Tetragonal TiPt5P from first principles

TiPt5P was derived from ScPt5P (P4/mmm) by replacing Sc by Ti.

Our DFT code relaxed the cell in r2SCAN, with our DFT code's soft PAW datasets, plane waves to 500 eV, Gaussian smearing of 0.1 eV. A copy was also relaxed with the hybrid HSE06 (our DFT code) and PBEsol (our DFT code).

Computing times, on virtual CPUs of a shared AMD EPYC server
Method | k-points | One run
r2SCAN (our DFT code) | 9×9×5 | 35 s on 1 CPU
PBEsol (our DFT code) | 9×9×5 | 23 s on 1 CPU
OFR2 (VASP) | 9×9×5 | not given
r2SCAN+rVV10 (VASP) | 9×9×5 | not given
HSE06 (our DFT code) | 7×7×4 | 32 s on 4 CPUs
PBEsol+DMFT (w2dynamics) | 10×10×6 | not given
One run is the wall time to compute the 7-atom cell from scratch, at fixed geometry with those k-points, plus any analysis of its bands, orbitals and charges, which differs between methods. DMFT's k-points and times are for primitive cells, which can have fewer atoms, and one run covers its bands and all the iterations of its loop.

The formation energy's elemental references include orthorhombic P. The resistivity is only the part that phonons cause in a perfect, ordered crystal, by the Boltzmann equation with harmonic phonons and no thermal expansion. In tests, half of 74 compounds measured 1.1 to 2 times r2SCAN's value, or 1.2 to 2.1 times PBEsol's, in part from their defects. A quarter measured more, carbides often several times as much, and a few about a third less than was computed. Spin-orbit coupling is left out, and can matter with Pt: in tests with Ta, W, Re, Ir and Pt, leaving it out put the resistivity 4 to 36% low. The mean over directions is the inverse of the mean conductivity, and is near a polycrystal's value. HSE06 tends to make a metal's bands too wide and its moments too large, so a GGA is often nearer to measurement. The density of states is a broadened average over interpolated bands, and can be 20% or more from the value at the Fermi level itself.

Tetragonal, P4/mmm (No. 123), with a = 3.931 Å, c = 6.884 Å
P 1d (1/2, 1/2, 1/2)
Ti 1a (0, 0, 0)
Pt 1c (1/2, 1/2, 0), 4i (0, 1/2, 0.287)

At 0 K, r2SCAN finds no imaginary vibration in a supercell of 126 atoms.

Property | r2SCAN | HSE06 | PBEsol
Formation energy (eV/atom) | −0.734 | −0.835 | −0.712
Volume per atom (Å³) | 15.20 | 15.04 | 14.96
Resistivity from phonons at 300 K (mean over directions), in μΩ cm | 63.7 | n/a | 61.1
Bulk modulus (GPa) | n/a | 249 | 249
Density of states at E_F (states/eV per atom) | 0.56 | 0.40 | 0.59
Shear modulus (GPa) | n/a | n/a | 75

It has no band gap in r2SCAN, and the states at the Fermi level are mainly Pt d and Ti d. It has none in HSE06 either. Dynamical mean-field theory (PBEsol+DMFT in w2dynamics; U = 3.7 eV and J = 0.57 eV on Ti d; a static U of 2 eV on P p) describes the paramagnet at 600 K. Such results depend on U and J, and some true Mott insulators stay metals. The paramagnet is a Fermi liquid. It has a mass enhancement of 1.1 and no large unscreened d moment.